Relaxed structures: Sc2AlN3

In Sc2AlN3, a fraction x of the Al atoms was replaced by Ga. Every composition used one cell of 12 atoms with 2 of these sites, and the atoms and the lattice relaxed.

Sc2AlN3 (Immm), relaxed in r2SCAN+D3(BJ):
{"group": "Immm", "cell": {"a": 3.056, "b": 4.417, "c": 9.157}, "sites": [["Al", "2c", 0, 0, 0.5], ["N", "2b", 0, 0.5, 0.5], ["N", "4j", 0, 0.5, 0.1551], ["Sc", "4i", 0, 0, 0.1663]]}

Sc4AlGaN6 (C2/m), relaxed in PBEsol:
{"group": "C2/m", "cell": {"a": 5.407, "b": 9.172, "c": 5.406, "beta": 110.53}, "sites": [["Al", "2b", 0, 0.5, 0], ["Ga", "2c", 0, 0, 0.5], ["N", "4i", 0.2398, 0.5, 0.7602], ["N", "8j", 0.2467, 0.3408, 0.2477], ["Sc", "4g", 0, 0.1658, 0], ["Sc", "4h", 0, 0.3336, 0.5]]}

Sc4AlGaN6 (C2/m), relaxed in r2SCAN+D3(BJ):
{"group": "C2/m", "cell": {"a": 5.408, "b": 9.184, "c": 5.407, "beta": 110.57}, "sites": [["Al", "2b", 0, 0.5, 0], ["Ga", "2c", 0, 0, 0.5], ["N", "4i", 0.2398, 0.5, 0.7602], ["N", "8j", 0.2469, 0.3418, 0.2478], ["Sc", "4g", 0, 0.1656, 0], ["Sc", "4h", 0, 0.3338, 0.5]]}

Sc2GaN3 (Immm), relaxed in r2SCAN+D3(BJ):
{"group": "Immm", "cell": {"a": 3.107, "b": 4.463, "c": 9.223}, "sites": [["Ga", "2c", 0, 0, 0.5], ["N", "2b", 0, 0.5, 0.5], ["N", "4j", 0, 0.5, 0.1611], ["Sc", "4i", 0, 0, 0.1657]]}
